Relaxed structures: SrRuO3

In SrRuO3, every Ru atom was replaced by Ti, Zr or Nb. Each began in the structure of SrRuO3, and the atoms and the lattice relaxed within its symmetry.

SrNbO3 (I4/mcm), relaxed in PBE (VASP):
{"group": "I4/mcm", "cell": {"a": 5.726, "c": 8.141}, "sites": [["Nb", "4c", 0, 0, 0], ["O", "4a", 0, 0, 0.25], ["O", "8h", 0.2241, 0.2759, 0.5], ["Sr", "4b", 0, 0.5, 0.25]]}

SrNbO3 (I4/mcm), held on the lattice of SrRuO3, relaxed in PBE (VASP):
{"group": "I4/mcm", "cell": {"a": 5.56, "c": 8.045}, "sites": [["Nb", "4c", 0, 0, 0], ["O", "4a", 0, 0, 0.25], ["O", "8h", 0.2087, 0.2913, 0.5], ["Sr", "4b", 0, 0.5, 0.25]]}
